TaVNbRu (P4mm)

TaVNbRu was modelled from TaVMoRu (P4mm) by replacing Mo by Nb.

Method
Our DFT code relaxed the cell in r2SCAN, with our DFT code's soft PAW datasets, plane waves to 500 eV, Gaussian smearing of 0.1 eV. A copy was also relaxed with the hybrid HSE06 (our DFT code) and PBEsol (our DFT code).

Computing times, on virtual CPUs of a shared Intel Xeon server
Method | k-points | One run
r2SCAN (our DFT code) | 12×12×6 | 68 s on 1 CPU
PBEsol (our DFT code) | 12×12×6 | 54 s on 1 CPU
r2SCAN (our DFT code, second run) | 12×12×6 | 50 s on 1 CPU
mBEEF (VASP) | 12×12×6 | not given
HSE06 (our DFT code) | 10×10×5 | 3 min on 4 CPUs
HSEsol (our DFT code) | 10×10×5 | 2.8 min on 2 CPUs
RPA@r2SCAN (VASP) | n/a | not given
One run is the wall time to compute the 4-atom cell from scratch, at fixed geometry with those k-points, plus any analysis of its bands, orbitals and charges, which differs between methods. The RPA's time for a cell covers about twenty starts of its program, on the primitive cell and several k-meshes, which count as one run.

HSE06 tends to make a metal's bands too wide and its moments too large, so a GGA is often nearer to measurement. The density of states is a broadened average over interpolated bands, and can be 20% or more from the value at the Fermi level itself.

Structure
data_TaVNbRu
_symmetry_space_group_name_H-M 'P4mm'
_symmetry_Int_Tables_number 99
_cell_length_a 3.136
_cell_length_b 3.136
_cell_length_c 6.379
_cell_angle_alpha 90
_cell_angle_beta 90
_cell_angle_gamma 90
loop_
_atom_site_label
_atom_site_fract_x
_atom_site_fract_y
_atom_site_fract_z
V1 0 0 0.5064
Nb1 0.5 0.5 0.2648
Ru1 0.5 0.5 0.7438
Ta1 0 0 0.9911

Properties
Formation energy (eV/atom): r2SCAN gives −0.240, HSE06 gives −0.317, PBEsol gives −0.195
Volume per atom (Å³): r2SCAN gives 15.69, HSE06 gives 15.55, PBEsol gives 15.37
Bulk modulus (GPa): HSE06 gives 234, PBEsol gives 229
Density of states at E_F (states/eV per atom): r2SCAN gives 0.60, HSE06 gives 0.42, PBEsol gives 0.67
Shear modulus (GPa): HSE06 gives 89, PBEsol gives 85
Debye temperature from elasticity (K): HSE06 gives 374, PBEsol gives 364

It has no band gap in r2SCAN. It has none in HSE06 or HSEsol either.

Stability
At 0 K, r2SCAN finds no imaginary vibration at the zone centre. The RPA's numerical error is about 5 meV per atom in a crystal with a clear gap and 15 in one without, or at times three times that, so it doesn't resolve smaller differences. In RPA@r2SCAN (VASP), at the r2SCAN geometry, this crystal's formation energy from the elements is −0.235 eV/atom.